Relaxed structures: Sr2TiNbO6

A uniaxial stress strained Sr2TiNbO6 along [110]. Positive strain is tensile. Indices refer to the conventional cell of the ordered crystal (P4/mmm). The atoms and the rest of the lattice relaxed, so that the only stress is the imposed one.

Sr2TiNbO6 (P4/mmm), +0.8% uniaxial strain along [110], relaxed in r2SCAN (VASP):
{"group": "Cmmm", "cell": {"a": 5.614, "b": 5.676, "c": 7.944}, "sites": [["Nb", "2a", 0, 0, 0], ["O", "4e", 0.25, 0.25, 0], ["O", "4f", 0.25, 0.25, 0.5], ["O", "4k", 0, 0, 0.2514], ["Sr", "4l", 0, 0.5, 0.2648], ["Ti", "2d", 0, 0, 0.5]]}

Sr2TiNbO6 (P4/mmm), +0.8% uniaxial strain along [110], relaxed in PBEsol (GPAW):
{"group": "Cmmm", "cell": {"a": 5.583, "b": 5.647, "c": 7.904}, "sites": [["Nb", "2a", 0, 0, 0], ["O", "4e", 0.25, 0.25, 0], ["O", "4f", 0.25, 0.25, 0.5], ["O", "4k", 0, 0, 0.2512], ["Sr", "4l", 0, 0.5, 0.2649], ["Ti", "2d", 0, 0, 0.5]]}

Sr2TiNbO6 (P4/mmm), +1.6% uniaxial strain along [110], relaxed in r2SCAN (VASP):
{"group": "Cmmm", "cell": {"a": 5.598, "b": 5.721, "c": 7.933}, "sites": [["Nb", "2a", 0, 0, 0], ["O", "4e", 0.25, 0.25, 0], ["O", "4f", 0.25, 0.25, 0.5], ["O", "4k", 0, 0, 0.2515], ["Sr", "4l", 0, 0.5, 0.2648], ["Ti", "2d", 0, 0, 0.5]]}

Sr2TiNbO6 (P4/mmm), +1.6% uniaxial strain along [110], relaxed in PBEsol (GPAW):
{"group": "Cmmm", "cell": {"a": 5.565, "b": 5.691, "c": 7.896}, "sites": [["Nb", "2a", 0, 0, 0], ["O", "4e", 0.25, 0.25, 0], ["O", "4f", 0.25, 0.25, 0.5], ["O", "4k", 0, 0, 0.2512], ["Sr", "4l", 0, 0.5, 0.2649], ["Ti", "2d", 0, 0, 0.5]]}

Sr2TiNbO6 (P4/mmm), +2.4% uniaxial strain along [110], relaxed in r2SCAN (VASP):
{"group": "Cmmm", "cell": {"a": 5.582, "b": 5.767, "c": 7.923}, "sites": [["Nb", "2a", 0, 0, 0], ["O", "4e", 0.25, 0.25, 0], ["O", "4f", 0.25, 0.25, 0.5], ["O", "4k", 0, 0, 0.2515], ["Sr", "4l", 0, 0.5, 0.2648], ["Ti", "2d", 0, 0, 0.5]]}

Sr2TiNbO6 (P4/mmm), +2.4% uniaxial strain along [110], relaxed in PBEsol (GPAW):
{"group": "Cmmm", "cell": {"a": 5.548, "b": 5.736, "c": 7.886}, "sites": [["Nb", "2a", 0, 0, 0], ["O", "4e", 0.25, 0.25, 0], ["O", "4f", 0.25, 0.25, 0.5], ["O", "4k", 0, 0, 0.2512], ["Sr", "4l", 0, 0.5, 0.2649], ["Ti", "2d", 0, 0, 0.5]]}

Sr2TiNbO6 (P4/mmm), +2.4% uniaxial strain along [110], other dimensions held, relaxed in r2SCAN (VASP):
{"group": "Cmmm", "cell": {"a": 5.631, "b": 5.767, "c": 7.954}, "sites": [["Nb", "2a", 0, 0, 0], ["O", "4e", 0.25, 0.25, 0], ["O", "4f", 0.25, 0.25, 0.5], ["O", "4k", 0, 0, 0.2512], ["Sr", "4l", 0, 0.5, 0.2651], ["Ti", "2d", 0, 0, 0.5]]}

Sr2TiNbO6 (P4/mmm), +2.4% uniaxial strain along [110], other dimensions held, relaxed in PBEsol (GPAW):
{"group": "Cmmm", "cell": {"a": 5.602, "b": 5.736, "c": 7.914}, "sites": [["Nb", "2a", 0, 0, 0], ["O", "4e", 0.25, 0.25, 0], ["O", "4f", 0.25, 0.25, 0.5], ["O", "4k", 0, 0, 0.251], ["Sr", "4l", 0, 0.5, 0.2651], ["Ti", "2d", 0, 0, 0.5]]}
